Trigonal VSb2S6 from first principles

VSb2S6 was derived from VP2S6 (R3) by replacing P by Sb.

VASP relaxed the cell in r2SCAN+D3(BJ), with PBE PAW potentials (S, V_sv, Sb), a 520 eV cutoff, Gaussian smearing of 0.1 eV. That geometry also served for the hybrid HSE06+D3(BJ) (VASP).

Computing times, on virtual CPUs of a shared Intel Xeon server
Method | k-points | One run
r2SCAN+D3(BJ) (VASP) | 6×6×6 | not given
r2SCAN+D3(BJ) (GPAW) | 6×6×6 | 8.5 min on 8 CPUs
r2SCAN+rVV10 (VASP) | 6×6×6 | not given
HSE06+D3(BJ) (VASP) | 6×6×6 | not given
PBEsol+DMFT (w2dynamics) | 6×6×6 | not given
One run is the wall time to compute the 9-atom cell from scratch, at fixed geometry with those k-points, plus any analysis of its bands, orbitals and charges, which differs between methods. HSE06+D3(BJ) (VASP) takes its exact exchange from every second k-point along each axis. DMFT's k-points and times are for primitive cells, which can have fewer atoms, and one run covers its bands and all the iterations of its loop.

An atom moved by 1.7 Å as the cell relaxed, so its bonds may not be those that it was built with. The formation energy's elemental references include the S8 molecule. HSE06+D3(BJ) tends to make a metal's bands too wide and its moments too large, so a GGA is often nearer to measurement. The density of states is a broadened average over interpolated bands, and can be 20% or more from the value at the Fermi level itself.

The crystal is trigonal (R3). Its primitive cell in extended XYZ format, in Å:
9
Lattice="-3.0987 5.3671 0 3.0987 5.3671 0 -3.0987 -1.789 -6.0949" pbc="T T T"
Sb -3.099 5.367 -3.366
Sb 0 7.156 -0.67
S -1.12 9.204 -1.686
S -0.765 1.735 -1.686
S -1.214 5.162 -1.686
S -2.093 7.213 -5.096
S -2.003 3.573 -5.096
S -2.102 -0.052 -5.096
V 0 3.578 -6.091

Formation energy (eV/atom): r2SCAN+D3(BJ) gives −0.419
Volume per atom (Å³): r2SCAN+D3(BJ) gives 22.53
Density of states at E_F (states/eV per atom): r2SCAN+D3(BJ) gives 0.38, HSE06+D3(BJ) gives 0.29

It has no band gap in r2SCAN+D3(BJ), and the states at the Fermi level are mainly S p and V d. It has none in HSE06+D3(BJ) either. Dynamical mean-field theory (PBEsol+DMFT in w2dynamics; U = 5.8 eV and J = 0.64 eV on V d; a static U of 3 eV on S p and 2 eV on Sb p) describes the paramagnet at 600 K. Such results depend on U and J, and some true Mott insulators stay metals. The paramagnet is a Fermi liquid. It has a mass enhancement of 1.2 and no large unscreened d moment.